Relaxed structures: NbPt2

In NbPt2, one Pt atom in 18 was replaced by Ga, Sb or Pb. All runs used one cell of 27 atoms, in which the atoms and the lattice relaxed.

Ga substituting for Pt in NbPt2 (Immm), 1 in 18, relaxed in r2SCAN:
{"group": "Imm2", "cell": {"a": 8.437, "b": 11.936, "c": 8.49}, "sites": [["Ga", "2b", 0, 0.5, 0.6605], ["Nb", "2b", 0, 0.5, 0.3171], ["Nb", "4c", 0.1666, 0, 0.8336], ["Nb", "4d", 0, 0.166, 0.3356], ["Nb", "8e", 0.1711, 0.329, 0.8363], ["Pt", "2b", 0, 0.5, 0.9861], ["Pt", "4c", 0.1673, 0, 0.4985], ["Pt", "4c", 0.1694, 0, 0.1733], ["Pt", "4d", 0, 0.1646, 0.9993], ["Pt", "4d", 0, 0.1657, 0.6694], ["Pt", "8e", 0.1645, 0.3378, 0.5001], ["Pt", "8e", 0.1664, 0.332, 0.1678]]}

Ga substituting for Pt in NbPt2 (Immm), 1 in 18, relaxed in PBEsol:
{"group": "Imm2", "cell": {"a": 8.383, "b": 11.883, "c": 8.43}, "sites": [["Ga", "2a", 0, 0, 0.0053], ["Nb", "2a", 0, 0, 0.3485], ["Nb", "4c", 0.1666, 0.5, 0.833], ["Nb", "4d", 0, 0.334, 0.3314], ["Nb", "8e", 0.1706, 0.1709, 0.8304], ["Pt", "2a", 0, 0, 0.6793], ["Pt", "4c", 0.1673, 0.5, 0.1684], ["Pt", "4c", 0.169, 0.5, 0.494], ["Pt", "4d", 0, 0.3343, 0.9974], ["Pt", "4d", 0, 0.3353, 0.6673], ["Pt", "8e", 0.1649, 0.1627, 0.1668], ["Pt", "8e", 0.1665, 0.1678, 0.4988]]}

Ga substituting for Pt in NbPt2 (Immm), 1 in 18, relaxed in HSE06:
{"group": "Imm2", "cell": {"a": 8.391, "b": 11.913, "c": 8.457}, "sites": [["Ga", "2a", 0, 0, 0.0055], ["Nb", "2a", 0, 0, 0.35], ["Nb", "4c", 0.1665, 0.5, 0.8329], ["Nb", "4d", 0, 0.3339, 0.3308], ["Nb", "8e", 0.1731, 0.1715, 0.8302], ["Pt", "2a", 0, 0, 0.6819], ["Pt", "4c", 0.167, 0.5, 0.1683], ["Pt", "4c", 0.1695, 0.5, 0.4935], ["Pt", "4d", 0, 0.3341, 0.997], ["Pt", "4d", 0, 0.3352, 0.6674], ["Pt", "8e", 0.1646, 0.1619, 0.1665], ["Pt", "8e", 0.1664, 0.1677, 0.499]]}

Sb substituting for Pt in NbPt2 (Immm), 1 in 18, relaxed in r2SCAN:
{"group": "Imm2", "cell": {"a": 8.456, "b": 12.031, "c": 8.526}, "sites": [["Nb", "2b", 0, 0.5, 0.3132], ["Nb", "4c", 0.1665, 0, 0.8314], ["Nb", "4d", 0, 0.1644, 0.3342], ["Nb", "8e", 0.172, 0.326, 0.8404], ["Pt", "2b", 0, 0.5, 0.9966], ["Pt", "4c", 0.1669, 0, 0.1744], ["Pt", "4c", 0.1677, 0, 0.4989], ["Pt", "4d", 0, 0.1624, 0.998], ["Pt", "4d", 0, 0.1662, 0.6691], ["Pt", "8e", 0.1663, 0.3309, 0.1672], ["Pt", "8e", 0.1672, 0.3347, 0.4957], ["Sb", "2b", 0, 0.5, 0.6647]]}

Sb substituting for Pt in NbPt2 (Immm), 1 in 18, relaxed in PBEsol:
{"group": "Imm2", "cell": {"a": 8.406, "b": 11.968, "c": 8.464}, "sites": [["Nb", "2a", 0, 0, 0.3519], ["Nb", "4c", 0.1662, 0.5, 0.8348], ["Nb", "4d", 0, 0.3352, 0.3327], ["Nb", "8e", 0.1716, 0.1734, 0.8269], ["Pt", "2a", 0, 0, 0.6696], ["Pt", "4c", 0.1664, 0.5, 0.493], ["Pt", "4c", 0.1676, 0.5, 0.1682], ["Pt", "4d", 0, 0.3336, 0.9976], ["Pt", "4d", 0, 0.337, 0.6685], ["Pt", "8e", 0.1665, 0.1686, 0.4991], ["Pt", "8e", 0.1675, 0.1657, 0.1707], ["Sb", "2a", 0, 0, 0.0018]]}

Sb substituting for Pt in NbPt2 (Immm), 1 in 18, relaxed in HSE06:
{"group": "Imm2", "cell": {"a": 8.411, "b": 12.003, "c": 8.488}, "sites": [["Nb", "2a", 0, 0, 0.3545], ["Nb", "4c", 0.1671, 0.5, 0.8355], ["Nb", "4d", 0, 0.3358, 0.3321], ["Nb", "8e", 0.1734, 0.1746, 0.8263], ["Pt", "2a", 0, 0, 0.6711], ["Pt", "4c", 0.1672, 0.5, 0.1679], ["Pt", "4c", 0.1674, 0.5, 0.4922], ["Pt", "4d", 0, 0.3338, 0.9974], ["Pt", "4d", 0, 0.3377, 0.669], ["Pt", "8e", 0.1662, 0.1692, 0.4996], ["Pt", "8e", 0.1668, 0.1647, 0.1706], ["Sb", "2a", 0, 0, 0.0006]]}

Pb substituting for Pt in NbPt2 (Immm), 1 in 18, relaxed in r2SCAN:
{"group": "Imm2", "cell": {"a": 8.489, "b": 12.013, "c": 8.543}, "sites": [["Nb", "2a", 0, 0, 0.3542], ["Nb", "4c", 0.1653, 0.5, 0.8345], ["Nb", "4d", 0, 0.3348, 0.332], ["Nb", "8e", 0.1745, 0.1739, 0.8262], ["Pb", "2a", 0, 0, 0.0034], ["Pt", "2a", 0, 0, 0.6704], ["Pt", "4c", 0.1633, 0.5, 0.4928], ["Pt", "4c", 0.1673, 0.5, 0.1679], ["Pt", "4d", 0, 0.3331, 0.9971], ["Pt", "4d", 0, 0.3362, 0.6687], ["Pt", "8e", 0.1666, 0.1684, 0.4993], ["Pt", "8e", 0.1685, 0.1658, 0.171]]}

Pb substituting for Pt in NbPt2 (Immm), 1 in 18, relaxed in PBEsol:
{"group": "Imm2", "cell": {"a": 8.435, "b": 11.957, "c": 8.479}, "sites": [["Nb", "2a", 0, 0, 0.3529], ["Nb", "4c", 0.1656, 0.5, 0.8342], ["Nb", "4d", 0, 0.3347, 0.3323], ["Nb", "8e", 0.1737, 0.1734, 0.8266], ["Pb", "2a", 0, 0, 0.0032], ["Pt", "2a", 0, 0, 0.6697], ["Pt", "4c", 0.163, 0.5, 0.4935], ["Pt", "4c", 0.1672, 0.5, 0.1683], ["Pt", "4d", 0, 0.3332, 0.9972], ["Pt", "4d", 0, 0.3359, 0.6687], ["Pt", "8e", 0.1666, 0.1681, 0.499], ["Pt", "8e", 0.1687, 0.1662, 0.1708]]}

Pb substituting for Pt in NbPt2 (Immm), 1 in 18, relaxed in HSE06:
{"group": "Imm2", "cell": {"a": 8.443, "b": 11.985, "c": 8.506}, "sites": [["Nb", "2a", 0, 0, 0.355], ["Nb", "4c", 0.1645, 0.5, 0.8345], ["Nb", "4d", 0, 0.3347, 0.3318], ["Nb", "8e", 0.1763, 0.1741, 0.8262], ["Pb", "2a", 0, 0, 0.0027], ["Pt", "2a", 0, 0, 0.6712], ["Pt", "4c", 0.1637, 0.5, 0.4929], ["Pt", "4c", 0.1667, 0.5, 0.1681], ["Pt", "4d", 0, 0.3328, 0.9969], ["Pt", "4d", 0, 0.3357, 0.6689], ["Pt", "8e", 0.1666, 0.1682, 0.4993], ["Pt", "8e", 0.1682, 0.1653, 0.1707]]}
